Relaxed structures: ScIn4N5

In ScIn4N5, every Sc atom was replaced by Ti, Ga or Y. Each began in the structure of ScIn4N5, and the atoms and the lattice relaxed within its symmetry.

ScIn4N5 (I-4m2), relaxed in r2SCAN+rVV10 (our DFT code):
{"group": "I-4m2", "cell": {"a": 3.517, "c": 24.639}, "sites": [["In", "4e", 0, 0, 0.1993], ["In", "4e", 0, 0, 0.4023], ["N", "2c", 0, 0.5, 0.25], ["N", "4f", 0, 0.5, 0.0464], ["N", "4f", 0, 0.5, 0.6486], ["Sc", "2a", 0, 0, 0]]}

ScIn4N5 (I-4m2), relaxed in TM (VASP):
{"group": "I-4m2", "cell": {"a": 3.534, "c": 24.707}, "sites": [["In", "4e", 0, 0, 0.1993], ["In", "4e", 0, 0, 0.4024], ["N", "2c", 0, 0.5, 0.25], ["N", "4f", 0, 0.5, 0.0463], ["N", "4f", 0, 0.5, 0.6486], ["Sc", "2a", 0, 0, 0]]}

ScIn4N5 (I-4m2), relaxed in revPBE0 (our DFT code):
{"group": "I-4m2", "cell": {"a": 3.529, "c": 24.758}, "sites": [["In", "4e", 0, 0, 0.1993], ["In", "4e", 0, 0, 0.4021], ["N", "2c", 0, 0.5, 0.25], ["N", "4f", 0, 0.5, 0.0466], ["N", "4f", 0, 0.5, 0.6487], ["Sc", "2a", 0, 0, 0]]}

ScIn4N5 (I-4m2), relaxed in HSE06 (our DFT code):
{"group": "I-4m2", "cell": {"a": 3.517, "c": 24.644}, "sites": [["In", "4e", 0, 0, 0.1993], ["In", "4e", 0, 0, 0.4022], ["N", "2c", 0, 0.5, 0.25], ["N", "4f", 0, 0.5, 0.0466], ["N", "4f", 0, 0.5, 0.6487], ["Sc", "2a", 0, 0, 0]]}

ScIn4N5 (I-4m2), relaxed in vdW-DF (SIESTA):
{"group": "I-4m2", "cell": {"a": 3.624, "c": 25.4}, "sites": [["In", "4e", 0, 0, 0.1988], ["In", "4e", 0, 0, 0.4036], ["N", "2c", 0, 0.5, 0.25], ["N", "4f", 0, 0.5, 0.0446], ["N", "4f", 0, 0.5, 0.6478], ["Sc", "2a", 0, 0, 0]]}

TiIn4N5 (I-4m2), relaxed in PBEsol (our DFT code):
{"group": "I-4m2", "cell": {"a": 3.464, "c": 24.635}, "sites": [["In", "4e", 0, 0, 0.1984], ["In", "4e", 0, 0, 0.4055], ["N", "2c", 0, 0.5, 0.25], ["N", "4f", 0, 0.5, 0.0395], ["N", "4f", 0, 0.5, 0.6455], ["Ti", "2a", 0, 0, 0]]}

TiIn4N5 (I-4m2), relaxed in r2SCAN+rVV10 (our DFT code):
{"group": "I-4m2", "cell": {"a": 3.466, "c": 24.649}, "sites": [["In", "4e", 0, 0, 0.1984], ["In", "4e", 0, 0, 0.4052], ["N", "2c", 0, 0.5, 0.25], ["N", "4f", 0, 0.5, 0.0398], ["N", "4f", 0, 0.5, 0.6456], ["Ti", "2a", 0, 0, 0]]}

TiIn4N5 (I-4m2), relaxed in TM (VASP):
{"group": "I-4m2", "cell": {"a": 3.478, "c": 24.776}, "sites": [["In", "4e", 0, 0, 0.1985], ["In", "4e", 0, 0, 0.4052], ["N", "2c", 0, 0.5, 0.25], ["N", "4f", 0, 0.5, 0.0398], ["N", "4f", 0, 0.5, 0.6457], ["Ti", "2a", 0, 0, 0]]}

TiIn4N5 (I-4m2), relaxed in HSE06 (our DFT code):
{"group": "I-4m2", "cell": {"a": 3.465, "c": 24.631}, "sites": [["In", "4e", 0, 0, 0.1984], ["In", "4e", 0, 0, 0.4053], ["N", "2c", 0, 0.5, 0.25], ["N", "4f", 0, 0.5, 0.0396], ["N", "4f", 0, 0.5, 0.6455], ["Ti", "2a", 0, 0, 0]]}

TiIn4N5 (I-4m2), relaxed in vdW-DF (SIESTA):
{"group": "I-4m2", "cell": {"a": 3.577, "c": 25.429}, "sites": [["In", "4e", 0, 0, 0.1981], ["In", "4e", 0, 0, 0.406], ["N", "2c", 0, 0.5, 0.25], ["N", "4f", 0, 0.5, 0.0379], ["N", "4f", 0, 0.5, 0.6448], ["Ti", "2a", 0, 0, 0]]}

GaIn4N5 (I-4m2), relaxed in r2SCAN+rVV10 (our DFT code):
{"group": "I-4m2", "cell": {"a": 3.444, "c": 24.556}, "sites": [["Ga", "2a", 0, 0, 0], ["In", "4e", 0, 0, 0.1977], ["In", "4e", 0, 0, 0.4068], ["N", "2c", 0, 0.5, 0.25], ["N", "4f", 0, 0.5, 0.0407], ["N", "4f", 0, 0.5, 0.6454]]}

GaIn4N5 (I-4m2), relaxed in TM (VASP):
{"group": "I-4m2", "cell": {"a": 3.459, "c": 24.65}, "sites": [["Ga", "2a", 0, 0, 0], ["In", "4e", 0, 0, 0.1976], ["In", "4e", 0, 0, 0.4069], ["N", "2c", 0, 0.5, 0.25], ["N", "4f", 0, 0.5, 0.0405], ["N", "4f", 0, 0.5, 0.6453]]}

GaIn4N5 (I-4m2), relaxed in revPBE0 (our DFT code):
{"group": "I-4m2", "cell": {"a": 3.46, "c": 24.631}, "sites": [["Ga", "2a", 0, 0, 0], ["In", "4e", 0, 0, 0.1978], ["In", "4e", 0, 0, 0.4065], ["N", "2c", 0, 0.5, 0.25], ["N", "4f", 0, 0.5, 0.0412], ["N", "4f", 0, 0.5, 0.6457]]}

GaIn4N5 (I-4m2), relaxed in HSE06 (our DFT code):
{"group": "I-4m2", "cell": {"a": 3.447, "c": 24.529}, "sites": [["Ga", "2a", 0, 0, 0], ["In", "4e", 0, 0, 0.1978], ["In", "4e", 0, 0, 0.4065], ["N", "2c", 0, 0.5, 0.25], ["N", "4f", 0, 0.5, 0.0412], ["N", "4f", 0, 0.5, 0.6456]]}

GaIn4N5 (I-4m2), relaxed in vdW-DF (SIESTA):
{"group": "I-4m2", "cell": {"a": 3.565, "c": 25.358}, "sites": [["Ga", "2a", 0, 0, 0], ["In", "4e", 0, 0, 0.1978], ["In", "4e", 0, 0, 0.4065], ["N", "2c", 0, 0.5, 0.25], ["N", "4f", 0, 0.5, 0.0412], ["N", "4f", 0, 0.5, 0.6456]]}

YIn4N5 (I-4m2), relaxed in PBEsol (our DFT code):
{"group": "I-4m2", "cell": {"a": 3.575, "c": 24.951}, "sites": [["In", "4e", 0, 0, 0.201], ["In", "4e", 0, 0, 0.3971], ["N", "2c", 0, 0.5, 0.25], ["N", "4f", 0, 0.5, 0.0532], ["N", "4f", 0, 0.5, 0.6521], ["Y", "2a", 0, 0, 0]]}

YIn4N5 (I-4m2), relaxed in r2SCAN+rVV10 (our DFT code):
{"group": "I-4m2", "cell": {"a": 3.579, "c": 24.956}, "sites": [["In", "4e", 0, 0, 0.2012], ["In", "4e", 0, 0, 0.3966], ["N", "2c", 0, 0.5, 0.25], ["N", "4f", 0, 0.5, 0.0536], ["N", "4f", 0, 0.5, 0.6524], ["Y", "2a", 0, 0, 0]]}

YIn4N5 (I-4m2), relaxed in TM (VASP):
{"group": "I-4m2", "cell": {"a": 3.594, "c": 24.988}, "sites": [["In", "4e", 0, 0, 0.2011], ["In", "4e", 0, 0, 0.3968], ["N", "2c", 0, 0.5, 0.25], ["N", "4f", 0, 0.5, 0.0533], ["N", "4f", 0, 0.5, 0.6523], ["Y", "2a", 0, 0, 0]]}

YIn4N5 (I-4m2), relaxed in HSE06 (our DFT code):
{"group": "I-4m2", "cell": {"a": 3.576, "c": 24.995}, "sites": [["In", "4e", 0, 0, 0.2011], ["In", "4e", 0, 0, 0.3967], ["N", "2c", 0, 0.5, 0.25], ["N", "4f", 0, 0.5, 0.0536], ["N", "4f", 0, 0.5, 0.6524], ["Y", "2a", 0, 0, 0]]}

YIn4N5 (I-4m2), relaxed in vdW-DF (SIESTA):
{"group": "I-4m2", "cell": {"a": 3.688, "c": 25.775}, "sites": [["In", "4e", 0, 0, 0.2006], ["In", "4e", 0, 0, 0.3982], ["N", "2c", 0, 0.5, 0.25], ["N", "4f", 0, 0.5, 0.0514], ["N", "4f", 0, 0.5, 0.6514], ["Y", "2a", 0, 0, 0]]}

GaIn4N5 (I-4m2), held on the lattice of ScIn4N5, relaxed in r2SCAN (our DFT code):
{"group": "I-4m2", "cell": {"a": 3.526, "c": 24.708}, "sites": [["Ga", "2a", 0, 0, 0], ["In", "4e", 0, 0, 0.1978], ["In", "4e", 0, 0, 0.4067], ["N", "2c", 0, 0.5, 0.25], ["N", "4f", 0, 0.5, 0.041], ["N", "4f", 0, 0.5, 0.6455]]}

GaIn4N5 (I-4m2), held on the lattice of ScIn4N5, relaxed in PBEsol (our DFT code):
{"group": "I-4m2", "cell": {"a": 3.516, "c": 24.601}, "sites": [["Ga", "2a", 0, 0, 0], ["In", "4e", 0, 0, 0.1978], ["In", "4e", 0, 0, 0.4066], ["N", "2c", 0, 0.5, 0.25], ["N", "4f", 0, 0.5, 0.0411], ["N", "4f", 0, 0.5, 0.6456]]}

GaIn4N5 (I-4m2), held on the lattice of ScIn4N5, relaxed in r2SCAN+rVV10 (our DFT code):
{"group": "I-4m2", "cell": {"a": 3.517, "c": 24.635}, "sites": [["Ga", "2a", 0, 0, 0], ["In", "4e", 0, 0, 0.1977], ["In", "4e", 0, 0, 0.4067], ["N", "2c", 0, 0.5, 0.25], ["N", "4f", 0, 0.5, 0.0409], ["N", "4f", 0, 0.5, 0.6455]]}

GaIn4N5 (I-4m2), held on the lattice of ScIn4N5, relaxed in TM (VASP):
{"group": "I-4m2", "cell": {"a": 3.534, "c": 24.706}, "sites": [["Ga", "2a", 0, 0, 0], ["In", "4e", 0, 0, 0.1976], ["In", "4e", 0, 0, 0.407], ["N", "2c", 0, 0.5, 0.25], ["N", "4f", 0, 0.5, 0.0406], ["N", "4f", 0, 0.5, 0.6453]]}

GaIn4N5 (I-4m2), held on the lattice of ScIn4N5, relaxed in HSE06 (our DFT code):
{"group": "I-4m2", "cell": {"a": 3.517, "c": 24.64}, "sites": [["Ga", "2a", 0, 0, 0], ["In", "4e", 0, 0, 0.1978], ["In", "4e", 0, 0, 0.4065], ["N", "2c", 0, 0.5, 0.25], ["N", "4f", 0, 0.5, 0.0413], ["N", "4f", 0, 0.5, 0.6457]]}

GaIn4N5 (I-4m2), held on the lattice of ScIn4N5, relaxed in vdW-DF (SIESTA):
{"group": "I-4m2", "cell": {"a": 3.624, "c": 25.394}, "sites": [["Ga", "2a", 0, 0, 0], ["In", "4e", 0, 0, 0.1978], ["In", "4e", 0, 0, 0.4065], ["N", "2c", 0, 0.5, 0.25], ["N", "4f", 0, 0.5, 0.0413], ["N", "4f", 0, 0.5, 0.6456]]}
